Crystal record: Cs2Mn3GeF12 (R-3m)

The starting structure is that of Cs2Cu3SnF12 (R-3m), with Cu replaced by Mn, and Sn replaced by Ge.

VASP relaxed the atoms and the lattice in PBE+U, with PBE PAW potentials (F, Mn_pv, Ge_d, Cs_sv), a 520 eV cutoff, Gaussian smearing of 0.05 eV, U = 3.9 eV on Mn d and 4×4×4 k-points along the computed cell's own vectors. r2SCAN was run once at that geometry, with no U, from the same starting spins. The spins are collinear and spin–orbit coupling is left out, so no moment has an orbital part. An atom's moment is the part within a sphere round it, so the atoms' moments needn't add up to the cell's. In a test, such moments on V to Ni lay typically 0.2 to 0.4 μB from measured ordered moments. In a test, a search of spin orders like the one below ended with antiparallel spins for three in four known antiferromagnets, and with parallel ones for seven in eight ferromagnets.

Computing times, on virtual CPUs of a shared Intel Xeon server
Method | k-points | Work | Runs | Total CPU time
PBE+U (VASP) | 4×4×4 | 1 cell of 18 atoms, relaxed | 5 | 2.7 h
r2SCAN (VASP) | 4×4×4 | 1 cell of 18 atoms, fixed geometry | 1 | 94 min
A total includes any relaxation, mostly from another method's geometry, and further runs for band edges, spin states, other properties or references, whose cells and meshes can differ.

A machine-learned potential finds that the relaxed structure, once disturbed, distorts and gains about 6 meV per atom or more. The PBE+U formation energy is against the pure elements, each relaxed by the same method but with no U on Mn. It includes the fitted corrections of Wang et al. (2021) that the Materials Project uses: −0.462 eV for each F and −1.668 eV for each Mn. In a test on known compounds, such values lay typically 0.05 eV per atom from measured enthalpies, and over 0.18 in one case of ten. It doesn't show whether the crystal is stable against other compounds.

The crystal is trigonal (R-3m). Its 18-atom cell in extended XYZ format, in Å:
18
Lattice="3.8137 2.2018 6.3761 -3.8137 2.2018 6.3761 0 -4.4036 6.3761" pbc="T T T"
F 1.514 0.874 5.798
F 0 -1.748 5.798
F -1.514 0.874 5.798
F -1.514 -0.874 13.331
F 0 1.748 13.331
F 1.514 -0.874 13.331
F -1.309 -0.756 8.528
F 0 1.512 8.528
F 1.309 -0.756 8.528
F 1.309 0.756 10.601
F 0 -1.512 10.601
F -1.309 0.756 10.601
Mn 0 2.202 6.376
Mn 1.907 -1.101 6.376
Mn -1.907 -1.101 6.376
Ge 0 0 9.564
Cs 0 0 2.188
Cs 0 0 16.94

Spin moments in μB, in the same order of atoms:
PBE+U: 0.04 0.00 0.00 0.04 0.00 0.00 −0.01 0.01 0.01 −0.01 0.01 0.01 4.67 4.67 −4.66 0.01 0.00 0.00
r2SCAN: 0.06 0.00 0.00 0.06 0.00 0.00 −0.01 0.02 0.02 −0.01 0.02 0.02 4.61 4.61 −4.60 0.01 0.00 0.00

Net spin moment of the 18-atom cell: PBE+U gives 5.00 μB, r2SCAN gives 5.00 μB
Formation energy: PBE+U gives −2.989 eV/atom
Volume: PBE+U gives 17.85 Å³ per atom

In PBE+U the state given has antiparallel spins that don't cancel, and a gap at the computed k-points. Its spins started with sizes of 5 μB on Mn. The crystal was first relaxed from a start with parallel spins, and one other pattern of signs was then tried at that geometry. That lay 8 meV per atom of Mn below the first state, so it was relaxed in its turn and is the one given. The first had parallel spins, with a net moment of 15.00 μB for this cell. So small a difference leaves the true order open. The relaxation kept the symmetry of the atoms and their starting spins. Any distortions of under 0.02 Å were then averaged out.